Monoclinic IrSTe from first principles

This crystal was modelled from RuSTe (Cm; itself made from IrTe2 by substitution) by replacing Ru by Ir.

We optimised the atoms and lattice with plane-wave PBEsol in VASP, keeping the symmetry. For comparison we relaxed it with the machine-learned potential PET-OMat-S.

Computing times, on virtual CPUs of a shared server
Method | k-points | One run
PBEsol (VASP) | 9×6×9 | 2.5 min on 6 CPUs
r2SCAN (VASP) | 9×6×9 | 7.3 min on 8 CPUs
PET-OMat-S | n/a | under 1 s on 1 CPU
One run is the wall time to compute the 9-atom cell from scratch, at fixed geometry with those k-points, plus any analysis of its bands, orbitals and charges, which differs between methods.

The density of states is a broadened average over interpolated bands, and can be 20% or more from the value at the Fermi level itself. The formation energy's elemental references include the S8 molecule.

data_IrSTe
_symmetry_space_group_name_H-M 'Cm'
_symmetry_Int_Tables_number 8
_cell_length_a 18.686
_cell_length_b 3.807
_cell_length_c 5.077
_cell_angle_alpha 90
_cell_angle_beta 92.22
_cell_angle_gamma 90
loop_
_atom_site_label
_atom_site_fract_x
_atom_site_fract_y
_atom_site_fract_z
S1 0.118 0 0.7476
S2 0.2236 0 0.1802
S3 0.4572 0 0.8104
Ir1 0.0007 0 0.555
Ir2 0.6586 0 0.9907
Ir3 0.34 0 0.9758
Te1 0.8796 0 0.2886
Te2 0.5459 0 0.2556
Te3 0.7762 0 0.6962

Property | Method and value
Formation energy (eV/atom) | PBEsol gives −0.298, PET-OMat-S gives −0.249
Volume per atom (Å³) | PBEsol gives 20.05, PET-OMat-S gives 21.02
Bulk modulus (GPa) | PET-OMat-S gives 94
Density of states at E_F (states/eV per atom) | PBEsol gives 0.25

It has no band gap in PBEsol.

At 0 K, PET-OMat-S finds no imaginary vibration in a supercell of 72 atoms.